Relaxed structures: Sc9Al3O2

A uniaxial stress strained Sc9Al3O2 along [11-20]. Positive strain is tensile. Indices refer to the conventional cell of the ordered crystal (P-3m1). The atoms and the rest of the lattice relaxed, so that the only stress is the imposed one.

Sc9Al3O2 (P-3m1), relaxed in r2SCAN (VASP):
{"group": "P-3m1", "cell": {"a": 6.229, "c": 7.643}, "sites": [["Al", "1a", 0, 0, 0], ["Al", "2d", "1/3", "2/3", 0.6657], ["O", "2d", "1/3", "2/3", 0.1614], ["Sc", "3e", 0, 0.5, 0], ["Sc", "6i", 0.1672, 0.3345, 0.3322]]}

Sc9Al3O2 (P-3m1), -1.2% uniaxial strain along [11-20], relaxed in r2SCAN (VASP):
{"group": "C2/m", "cell": {"a": 10.826, "b": 6.155, "c": 7.661, "beta": 90.26}, "sites": [["Al", "2a", 0, 0, 0], ["Al", "4i", 0.1669, 0.5, 0.3341], ["O", "4i", 0.1659, 0.5, 0.8386], ["Sc", "2b", 0, 0.5, 0], ["Sc", "4e", 0.25, 0.25, 0], ["Sc", "4i", 0.1684, 0, 0.3315], ["Sc", "8j", 0.0829, 0.2503, 0.6671]]}

Sc9Al3O2 (P-3m1), -1.2% uniaxial strain along [11-20], relaxed in PBEsol (VASP):
{"group": "C2/m", "cell": {"a": 10.721, "b": 6.097, "c": 7.585, "beta": 90.16}, "sites": [["Al", "2a", 0, 0, 0], ["Al", "4i", 0.1669, 0.5, 0.3337], ["O", "4i", 0.1661, 0.5, 0.8377], ["Sc", "2b", 0, 0.5, 0], ["Sc", "4e", 0.25, 0.25, 0], ["Sc", "4i", 0.1683, 0, 0.3318], ["Sc", "8j", 0.0833, 0.2509, 0.6672]]}

Sc9Al3O2 (P-3m1), -2.4% uniaxial strain along [11-20], relaxed in r2SCAN (VASP):
{"group": "C2/m", "cell": {"a": 10.864, "b": 6.08, "c": 7.678, "beta": 90.55}, "sites": [["Al", "2a", 0, 0, 0], ["Al", "4i", 0.1672, 0.5, 0.334], ["O", "4i", 0.165, 0.5, 0.8385], ["Sc", "2b", 0, 0.5, 0], ["Sc", "4e", 0.25, 0.25, 0], ["Sc", "4i", 0.1697, 0, 0.3307], ["Sc", "8j", 0.0822, 0.2496, 0.6663]]}

Sc9Al3O2 (P-3m1), -2.4% uniaxial strain along [11-20], relaxed in PBEsol (VASP):
{"group": "C2/m", "cell": {"a": 10.755, "b": 6.023, "c": 7.605, "beta": 90.31}, "sites": [["Al", "2a", 0, 0, 0], ["Al", "4i", 0.1671, 0.5, 0.3335], ["O", "4i", 0.1655, 0.5, 0.8376], ["Sc", "2b", 0, 0.5, 0], ["Sc", "4e", 0.25, 0.25, 0], ["Sc", "4i", 0.1691, 0, 0.3313], ["Sc", "8j", 0.0828, 0.2505, 0.6666]]}

Sc9Al3O2 (P-3m1), -3.6% uniaxial strain along [11-20], relaxed in r2SCAN (VASP):
{"group": "C2/m", "cell": {"a": 10.904, "b": 6.005, "c": 7.695, "beta": 90.85}, "sites": [["Al", "2a", 0, 0, 0], ["Al", "4i", 0.1675, 0.5, 0.3338], ["O", "4i", 0.1641, 0.5, 0.8383], ["Sc", "2b", 0, 0.5, 0], ["Sc", "4e", 0.25, 0.25, 0], ["Sc", "4i", 0.1711, 0, 0.3298], ["Sc", "8j", 0.0813, 0.2488, 0.6655]]}

Sc9Al3O2 (P-3m1), -3.6% uniaxial strain along [11-20], relaxed in PBEsol (VASP):
{"group": "C2/m", "cell": {"a": 10.788, "b": 5.948, "c": 7.625, "beta": 90.47}, "sites": [["Al", "2a", 0, 0, 0], ["Al", "4i", 0.1673, 0.5, 0.3333], ["O", "4i", 0.1649, 0.5, 0.8375], ["Sc", "2b", 0, 0.5, 0], ["Sc", "4e", 0.25, 0.25, 0], ["Sc", "4i", 0.17, 0, 0.3308], ["Sc", "8j", 0.0822, 0.2501, 0.666]]}

Sc9Al3O2 (P-3m1), -3.6% uniaxial strain along [11-20], other dimensions held, relaxed in r2SCAN (VASP):
{"group": "C2/m", "cell": {"a": 10.79, "b": 6.005, "c": 7.644, "beta": 90.0}, "sites": [["Al", "2a", 0, 0, 0], ["Al", "4i", 0.1671, 0.5, 0.3338], ["O", "4i", 0.1653, 0.5, 0.838], ["Sc", "2b", 0, 0.5, 0], ["Sc", "4e", 0.25, 0.25, 0], ["Sc", "4i", 0.169, 0, 0.3314], ["Sc", "8j", 0.0823, 0.2497, 0.6659]]}

Sc9Al3O2 (P-3m1), -3.6% uniaxial strain along [11-20], other dimensions held, relaxed in PBEsol (VASP):
{"group": "C2/m", "cell": {"a": 10.688, "b": 5.948, "c": 7.565, "beta": 90.0}, "sites": [["Al", "2a", 0, 0, 0], ["Al", "4i", 0.1671, 0.5, 0.3334], ["O", "4i", 0.1655, 0.5, 0.8371], ["Sc", "2b", 0, 0.5, 0], ["Sc", "4e", 0.25, 0.25, 0], ["Sc", "4i", 0.1688, 0, 0.3317], ["Sc", "8j", 0.0826, 0.2502, 0.666]]}
